Relaxed structures: Mo2VSi2

Biaxial strain was applied to Mo2VSi2 in the (001) plane. Positive strain is tensile. Indices refer to the conventional cell of the ordered crystal (P4/mbm). The atoms and the rest of the lattice relaxed, so that the only stress is the imposed one.

Mo2VSi2 (P4/mbm), -2.4% biaxial strain in the (001) plane, relaxed in r2SCAN (VASP):
{"group": "P4/mbm", "cell": {"a": 6.301, "c": 3.423}, "sites": [["Mo", "4g", 0.1665, 0.6665, 0], ["Si", "4h", 0.134, 0.366, 0.5], ["V", "2b", 0, 0, 0.5]]}

Mo2VSi2 (P4/mbm), -2.4% biaxial strain in the (001) plane, relaxed in PBEsol (GPAW):
{"group": "P4/mbm", "cell": {"a": 6.305, "c": 3.398}, "sites": [["Mo", "4g", 0.166, 0.666, 0], ["Si", "4h", 0.1345, 0.3655, 0.5], ["V", "2b", 0, 0, 0.5]]}

Mo2VSi2 (P4/mbm), -1.2% biaxial strain in the (001) plane, relaxed in r2SCAN (VASP):
{"group": "P4/mbm", "cell": {"a": 6.379, "c": 3.373}, "sites": [["Mo", "4g", 0.1659, 0.6659, 0], ["Si", "4h", 0.1337, 0.3663, 0.5], ["V", "2b", 0, 0, 0.5]]}

Mo2VSi2 (P4/mbm), -1.2% biaxial strain in the (001) plane, relaxed in PBEsol (GPAW):
{"group": "P4/mbm", "cell": {"a": 6.383, "c": 3.343}, "sites": [["Mo", "4g", 0.1653, 0.6653, 0], ["Si", "4h", 0.1343, 0.3657, 0.5], ["V", "2b", 0, 0, 0.5]]}

Mo2VSi2 (P4/mbm), +1.2% biaxial strain in the (001) plane, relaxed in r2SCAN (VASP):
{"group": "P4/mbm", "cell": {"a": 6.534, "c": 3.291}, "sites": [["Mo", "4g", 0.1645, 0.6645, 0], ["Si", "4h", 0.1335, 0.3665, 0.5], ["V", "2b", 0, 0, 0.5]]}

Mo2VSi2 (P4/mbm), +1.2% biaxial strain in the (001) plane, relaxed in PBEsol (GPAW):
{"group": "P4/mbm", "cell": {"a": 6.538, "c": 3.259}, "sites": [["Mo", "4g", 0.1637, 0.6637, 0], ["Si", "4h", 0.1343, 0.3657, 0.5], ["V", "2b", 0, 0, 0.5]]}

Mo2VSi2 (P4/mbm), +2.4% biaxial strain in the (001) plane, relaxed in r2SCAN (VASP):
{"group": "P4/mbm", "cell": {"a": 6.611, "c": 3.257}, "sites": [["Mo", "4g", 0.1637, 0.6637, 0], ["Si", "4h", 0.1335, 0.3665, 0.5], ["V", "2b", 0, 0, 0.5]]}

Mo2VSi2 (P4/mbm), +2.4% biaxial strain in the (001) plane, relaxed in PBEsol (GPAW):
{"group": "P4/mbm", "cell": {"a": 6.615, "c": 3.223}, "sites": [["Mo", "4g", 0.1626, 0.6626, 0], ["Si", "4h", 0.1346, 0.3654, 0.5], ["V", "2b", 0, 0, 0.5]]}

Mo2VSi2 (P4/mbm), +2.4% biaxial strain in the (001) plane, other dimensions held, relaxed in r2SCAN (VASP):
{"group": "P4/mbm", "cell": {"a": 6.611, "c": 3.329}, "sites": [["Mo", "4g", 0.1636, 0.6636, 0], ["Si", "4h", 0.1339, 0.3661, 0.5], ["V", "2b", 0, 0, 0.5]]}

Mo2VSi2 (P4/mbm), +2.4% biaxial strain in the (001) plane, other dimensions held, relaxed in PBEsol (GPAW):
{"group": "P4/mbm", "cell": {"a": 6.615, "c": 3.298}, "sites": [["Mo", "4g", 0.1627, 0.6627, 0], ["Si", "4h", 0.1348, 0.3652, 0.5], ["V", "2b", 0, 0, 0.5]]}
